Relaxed structures: AuSn4

In AuSn4, a fraction x of the Au atoms was replaced by Cu. Every composition used one cell of 10 atoms with 2 of these sites, and the atoms and the lattice relaxed.

CuAuSn8 (C222), relaxed in r2SCAN (VASP):
{"group": "C222", "cell": {"a": 6.408, "b": 11.999, "c": 6.435}, "sites": [["Au", "2c", 0, 0.5, 0.5], ["Cu", "2a", 0, 0, 0], ["Sn", "8l", 0.166, 0.1303, 0.6794], ["Sn", "8l", 0.1797, 0.3714, 0.1641]]}

CuSn4 (Ccce), relaxed in r2SCAN (VASP):
{"group": "Ccce", "origin": 2, "cell": {"a": 6.319, "b": 12.01, "c": 6.319}, "sites": [["Cu", "4b", 0, 0.25, 0.75], ["Sn", "16i", 0.1815, 0.1222, 0.0696]]}
